Computed properties of Ni2Pd2Au3In2 (P-1)

Ni2Pd2Au3In2 was derived from Pd4Au3In2 (C2/m) by replacing 50% of the Pd by Ni in an ordered pattern, then rearranging the Pd and Ni atoms into a pattern of space group P-1.

Structure relaxed by r2SCAN in our DFT code. Also run on that structure: the hybrid HSE06 (our DFT code). Relaxed separately: PBEsol (our DFT code).

Computing times, on virtual CPUs of a shared AMD EPYC server
Method | k-points | One run
r2SCAN (our DFT code) | 7×4×4 | 3.2 min on 2 CPUs
r2SCAN (VASP) | 7×4×4 | not given
PBEsol (our DFT code) | 7×4×4 | 92 s on 2 CPUs
r2SCAN+rVV10 (our DFT code) | 7×4×4 | 1.8 min on 2 CPUs
HSE06 (our DFT code) | 7×4×4 | 2.5 min on 12 CPUs
HSEsol+SOC (our DFT code) | 7×4×4 | 17 min on 16 CPUs
One run is the wall time to compute the 18-atom cell from scratch, at fixed geometry with those k-points, plus any analysis of its bands, orbitals and charges, which differs between methods.

The properties listed below are for a state with no moment on Ni. HSE06 tends to make a metal's bands too wide and its moments too large, so a GGA is often nearer to measurement. The density of states is a broadened average over interpolated bands, and can be 20% or more from the value at the Fermi level itself. In r2SCAN another ordering, of space group P-1, lies 13 meV/atom lower.

Property | Method and value
Formation energy (eV/atom) | r2SCAN gives −0.198, PBEsol gives −0.202
Volume per atom (Å³) | r2SCAN gives 15.88, PBEsol gives 15.54
Density of states within 0.4 eV of E_F (states/eV per atom) | r2SCAN gives 0.49, HSE06 gives 0.30, PBEsol gives 0.51

It has no band gap in r2SCAN. It has none in HSE06 or HSEsol+SOC either.

The crystal is triclinic (P-1). Its primitive cell in fractional coordinates:
a, b, c = 4.66, 7.502, 8.91 Å; α, β, γ = 111.17°, 80.99°, 97.78°
Pd 0.1589 0.8324 0.6718
Pd 0.8397 0.1688 0.3303
Pd 0.5605 0.1138 0.89
Pd 0.4381 0.8874 0.1121
Ni 0.6669 0.3389 0.6758
Ni 0.3317 0.6623 0.3263
Ni 0.0454 0.6087 0.8951
Ni 0.9532 0.3925 0.107
In 0.8905 0.7676 0.2173
In 0.3961 0.2855 0.2205
In 0.108 0.2336 0.7848
In 0.6025 0.7156 0.7816
Au 0.9993 0.0006 0.0011
Au 0.4993 0.5006 0.0011
Au 0.7158 0.9523 0.5569
Au 0.2108 0.4444 0.5674
Au 0.2828 0.0489 0.4452
Au 0.7877 0.5568 0.4348